Relaxed structures: Na2InSbI6

In Na2InSbI6, a fraction x of the I atoms was replaced by Br. Every composition used one cell of 10 atoms with 6 of these sites, and the atoms and the lattice relaxed.

Na2InSbI6 (R3), relaxed in r2SCAN (our DFT code):
{"group": "R3", "cell": {"a": 8.012, "c": 22.273}, "sites": [["I", "9b", 0.0076, 0.3543, 0.418], ["I", "9b", 0.0179, 0.7099, 0.5916], ["In", "3a", 0, 0, 0.183], ["Na", "3a", 0, 0, 0.0009], ["Na", "3a", 0, 0, 0.4882], ["Sb", "3a", 0, 0, 0.6747]]}

Na2InSbI6 (R3), relaxed in LDA (SIESTA):
{"group": "R3", "cell": {"a": 7.761, "c": 21.017}, "sites": [["I", "9b", 0.0279, 0.337, 0.9107], ["I", "9b", 0.0526, 0.7102, 0.0814], ["In", "3a", 0, 0, 0.8088], ["Na", "3a", 0, 0, 0.5171], ["Na", "3a", 0, 0, 0.9952], ["Sb", "3a", 0, 0, 0.3269]]}

Na2InSbI5Br (P1), relaxed in PBEsol (our DFT code):
10
Lattice="3.9044 2.1295 7.176 -4.0657 2.1581 7.2542 -0.0555 -4.5199 7.2889" pbc="T T T"
Sb -0.101 -0.107 7.042
I -2.463 -0.03 8.837
I 1.029 -2.177 8.911
I 1.178 1.894 8.866
Na 0.111 -0.115 11.26
I -1.678 2.206 12.49
I -1.517 -2.52 12.638
Br 2.724 -0.141 12.674
Na 3.772 -2.391 14.389
In -0.208 -0.084 17.793

Na2InSbI5Br (P1), relaxed in LDA (SIESTA):
10
Lattice="3.7796 2.0963 6.8708 -4.0699 2.049 7.0402 -0.1843 -4.3642 7.024" pbc="T T T"
Sb -0.138 -0.104 6.829
I -2.524 0.066 8.574
I 0.698 -2.263 8.731
I 1.319 1.74 8.685
Na -0.036 -0.1 10.914
I -1.842 2.15 11.938
Br 2.545 -0.095 12.104
I -1.697 -2.32 12.235
Na 3.482 -2.289 13.698
In -0.406 -0.066 16.996

Na2InSbI3Br3 (P1), relaxed in PBEsol (our DFT code):
10
Lattice="3.7296 2.3135 7.1338 -3.8261 2.3545 7.1733 -0.0122 -4.4076 7.0733" pbc="T T T"
Sb 0.019 0.108 6.917
Br 1.016 -1.862 8.572
I -2.348 0.134 8.753
I 1.25 2.086 8.768
Na -0.285 0.138 11.18
I 2.667 0.204 12.284
Br -1.381 -2.317 12.356
Br -1.387 2.534 12.599
Na -3.652 -1.945 14.198
In -0.239 0.071 17.49

Na2InSbI3Br3 (P1), relaxed in LDA (SIESTA):
10
Lattice="3.6437 1.9675 6.8956 -3.6952 2.3277 6.8076 0.2912 -4.3392 6.8686" pbc="T T T"
Sb 0.083 0.111 6.659
Br 1.001 -1.844 8.372
I -2.234 0.348 8.525
I 1.524 1.892 8.577
Na -0.033 -0.038 10.658
Br -1.056 -2.453 11.674
I 2.733 -0.216 11.895
Br -1.066 2.16 12.222
Na -3.081 -1.861 13.523
In -0.168 -0.314 16.701

Na2InSbIBr5 (P1), relaxed in PBEsol (our DFT code):
10
Lattice="3.874 2.2383 6.981 -3.6178 2.171 6.8633 0.0695 -4.3203 6.8945" pbc="T T T"
Sb 0.078 0.025 6.697
Na 3.772 2.144 6.921
Br -2.085 0.205 8.419
Br 1.264 1.852 8.429
I 1.128 -2.052 8.546
Na 0.194 0.108 10.775
Br -1.157 2.392 11.99
Br -1.124 -2.234 12.089
Br 2.868 0.119 12.096
In 0.441 0.091 16.921

Na2InSbIBr5 (P1), relaxed in LDA (SIESTA):
10
Lattice="3.5952 2.3821 6.7709 -3.3759 2.1758 6.7102 -0.0657 -4.2287 6.6404" pbc="T T T"
Sb 0.008 0.02 6.518
Br 1.221 1.787 8.248
Br -2.136 0.407 8.271
I 0.776 -2.111 8.442
Na 0.026 0.237 10.421
Br 2.683 0.333 11.48
Br -1.044 2.525 11.651
Br -1.107 -1.905 11.896
Na 3.332 -1.827 13.234
In 0.482 0.21 16.298

Na2InSbBr6 (R3), relaxed in PBEsol (our DFT code):
{"group": "R3", "cell": {"a": 7.457, "c": 20.403}, "sites": [["Br", "9b", 0.021, 0.3341, 0.915], ["Br", "9b", 0.0557, 0.691, 0.0751], ["In", "3a", 0, 0, 0.8131], ["Na", "3a", 0, 0, 0.0017], ["Na", "3a", 0, 0, 0.5162], ["Sb", "3a", 0, 0, 0.323]]}

Na2InSbBr6 (R3), relaxed in LDA (SIESTA):
{"group": "R3", "cell": {"a": 7.266, "c": 19.518}, "sites": [["Br", "9b", 0.0039, 0.36, 0.578], ["Br", "9b", 0.0727, 0.7265, 0.0821], ["In", "3a", 0, 0, 0.8021], ["Na", "3a", 0, 0, 0.5204], ["Na", "3a", 0, 0, 0.9971], ["Sb", "3a", 0, 0, 0.3247]]}
